Monoclinic Bi3SbV4O16 from first principles

This crystal was derived from BiVO4 (Pbcn) by replacing 25% of the Bi by Sb in an ordered pattern.

HSE06: hybrid DFT (VASP), gave the structure
r2SCAN: meta-GGA DFT (VASP), relaxed for itself
MACE-MPA-0: machine-learned potential, relaxed for itself
PBEsol: plane-wave DFT (GPAW), relaxed for itself

Computing times, on virtual CPUs of a shared Intel Xeon server
Method | k-points | One run
HSE06 (VASP) | 3×1×3 | not given
PBEsol (GPAW) | 4×2×4 | 6.8 min on 8 CPUs
r2SCAN (VASP) | 4×2×4 | not given
MACE-MPA-0 | n/a | under 1 s on 1 CPU
One run is the wall time to compute the 24-atom cell from scratch, at fixed geometry with those k-points, plus any analysis of its bands, orbitals and charges, which differs between methods. Semilocal runs correct the energies, forces and stresses of HSE06 (VASP) for a coarse k-mesh, and a single run's time leaves them out.

Spin-orbit coupling is left out of the properties listed below, though the crystal holds Bi and Sb. The HSE06 k-mesh is coarse, which can put its gap about 0.1 eV off.

Monoclinic, P2 (No. 3), with a = 5.011 Å, b = 12.042 Å, c = 5.336 Å, β = 90.3°
O 2e (0.148, 0.6876, 0.208), 2e (0.143, 0.3049, 0.705), 2e (0.648, 0.8089, 0.301), 2e (0.363, 0.1878, 0.208), 2e (0.244, 0.9675, 0.328), 2e (0.769, 0.0339, 0.159), 2e (0.741, 0.5342, 0.164), 2e (0.256, 0.4627, 0.339)
V 1a (0, 0.6074, 0), 1b (0, 0.3906, 1/2), 1d (1/2, 0.8922, 1/2), 1c (1/2, 0.1053, 0)
Sb 1a (0, 0.9066, 0)
Bi 1b (0, 0.1149, 1/2), 1d (1/2, 0.6141, 1/2), 1c (1/2, 0.3941, 0)

V has 4 O at 1.64 to 1.82 Å; Bi has 8 O at 2.25 to 2.81 Å; Sb has 4 O at 2.10 to 2.25 Å.

Property | HSE06 | r2SCAN | MACE-MPA-0 | PBEsol
Band gap (eV) | 3.24 | 2.16 | n/a | 1.93
Formation energy (eV/atom) | −1.978 | −2.117 | n/a | −1.945
Volume per atom (Å³) | 13.42 | 13.29 | 13.78 | 13.08
Harmonic-mean electron mass (m_e) | n/a | 1.535 | n/a | 1.427